Relaxed structures: HfTiAg2

Films of HfTiAg2 with (110) faces were cut to different thicknesses. Each has the bulk's composition, and bare surfaces. The in-plane lattice was held at the bulk's, and all atoms relaxed.

HfTiAg2 (P4mm), relaxed in PBEsol:
{"group": "P4mm", "cell": {"a": 3.329, "c": 6.365}, "sites": [["Ag", "1a", 0, 0, 0.4977], ["Ag", "1b", 0.5, 0.5, 0.7394], ["Hf", "1a", 0, 0, 0.9973], ["Ti", "1b", 0.5, 0.5, 0.2685]]}

The (110) surface of HfTiAg2 (P4mm), 4.7 Å film, relaxed in r2SCAN:
8
Lattice="6.4467 0 0 0 4.7388 0 0 0 15.3537" pbc="T T F"
Ag 3.213 2.369 6.254
Ag 1.715 0 6.429
Hf 0.097 2.369 6.636
Ti 4.626 0 6.802
Ti 4.626 2.369 8.551
Hf 0.097 0 8.718
Ag 1.715 2.369 8.924
Ag 3.213 0 9.099

The (110) surface of HfTiAg2 (P4mm), 4.7 Å film, relaxed in PBEsol:
8
Lattice="6.3645 0 0 0 4.7073 0 0 0 15.3537" pbc="T T F"
Ag 3.174 2.354 6.302
Ag 1.686 0 6.445
Hf 0.092 2.354 6.633
Ti 4.576 0 6.784
Ti 4.576 2.354 8.57
Hf 0.092 0 8.721
Ag 1.686 2.354 8.909
Ag 3.174 0 9.052

The (110) surface of HfTiAg2 (P4mm), 7.1 Å film, relaxed in r2SCAN:
12
Lattice="6.4467 0 0 0 4.7388 0 0 0 17.7073" pbc="T T F"
Ag 1.643 0 6.4
Ag 3.272 2.369 6.416
Hf 0.055 2.369 6.6
Ti 4.669 0 6.687
Hf 0.059 0 8.854
Ag 3.155 0 8.854
Ag 1.733 2.369 8.854
Ti 4.728 2.369 8.854
Ti 4.669 0 11.02
Hf 0.055 2.369 11.108
Ag 1.643 0 11.307
Ag 3.272 2.369 11.292

The (110) surface of HfTiAg2 (P4mm), 7.1 Å film, relaxed in PBEsol:
12
Lattice="6.3645 0 0 0 4.7073 0 0 0 17.7073" pbc="T T F"
Ag 1.625 0 6.432
Ag 3.23 2.354 6.447
Hf 0.051 2.354 6.604
Ti 4.613 0 6.688
Hf 0.055 0 8.854
Ag 3.125 0 8.854
Ag 1.702 2.354 8.854
Ti 4.664 2.354 8.854
Ti 4.613 0 11.019
Hf 0.051 2.354 11.103
Ag 1.625 0 11.275
Ag 3.23 2.354 11.261

The (110) surface of HfTiAg2 (P4mm), 9.4 Å film, relaxed in r2SCAN:
16
Lattice="6.4467 0 0 0 4.7388 0 0 0 20.061" pbc="T T F"
Ag 1.656 0 6.439
Ag 3.279 2.369 6.402
Hf 0.061 2.369 6.565
Ti 4.632 0 6.702
Hf 0.034 0 8.827
Ag 1.695 2.369 8.801
Ti 4.747 2.369 8.808
Ag 3.199 0 8.924
Ag 3.199 2.369 11.137
Hf 0.034 2.369 11.234
Ag 1.695 0 11.26
Ti 4.747 0 11.253
Ti 4.632 2.369 13.359
Hf 0.061 0 13.496
Ag 1.656 2.369 13.621
Ag 3.279 0 13.659

The (110) surface of HfTiAg2 (P4mm), 9.4 Å film, relaxed in PBEsol:
16
Lattice="6.3645 0 0 0 4.7073 0 0 0 20.061" pbc="T T F"
Ag 3.236 2.354 6.439
Ag 1.636 0 6.475
Hf 0.057 2.354 6.579
Ti 4.583 0 6.707
Hf 0.031 0 8.837
Ag 1.667 2.354 8.814
Ti 4.681 2.354 8.812
Ag 3.167 0 8.927
Ag 3.167 2.354 11.134
Ag 1.667 0 11.247
Ti 4.681 0 11.249
Hf 0.031 2.354 11.224
Ti 4.583 2.354 13.354
Hf 0.057 0 13.482
Ag 3.236 0 13.622
Ag 1.636 2.354 13.586
